Computed properties of VFeBr6 (R3)

The starting structure is that of FeCl3 (R-3), with half of the Fe replaced by V and Cl replaced by Br in one ordered arrangement.

Method
The geometry is from rev-vdW-DF2 (VASP, 500 eV cutoff) under symmetry constraints. Single-point runs followed with the hybrid HSE06 (VASP).

Computing times, on virtual CPUs of a shared server
Method | k-points | One run
rev-vdW-DF2 (VASP) | 7×7×7 | 3.5 min on 16 CPUs
HSE06 (VASP) | 4×4×4 | 27 min on 16 CPUs
One run is the wall time to compute the 8-atom cell from scratch, at fixed geometry with those k-points, plus any analysis of its bands, orbitals and charges, which differs between methods.

The density of states is a broadened average over interpolated bands, and can be 20% or more from the value at the Fermi level itself. The formation energy's elemental references include the Br2 molecule. Bulk VFeBr6 was computed with parallel spins. At its relaxed geometry under rev-vdW-DF2, one antiparallel start ends about 70 meV per magnetic atom lower, so the moment, gap and stability given are not the ground state's.

Structure
{"space_group": "R3 (No. 146, hexagonal axes)", "abc_angstrom": [6.37, 6.37, 18.019], "angles": [90, 90, 120], "sites": [["V", "3a", 0, 0, 0.3334], ["Fe", "3a", 0, 0, 0.6665], ["Br", "9b", 0.0049, 0.6541, 0.0803], ["Br", "9b", 0.0112, 0.3271, 0.2531]]}

Properties
Method | Formation energy (eV/atom) | Spin moment per atom (μB) | Volume per atom (Å³) | Density of states at E_F (states/eV per atom)
rev-vdW-DF2 | −0.902 | 0.76 | 26.38 | 1.45
HSE06 | n/a | 0.87 | n/a | n/a

It has no band gap in rev-vdW-DF2, and the states at the Fermi level are mainly Fe d and V d.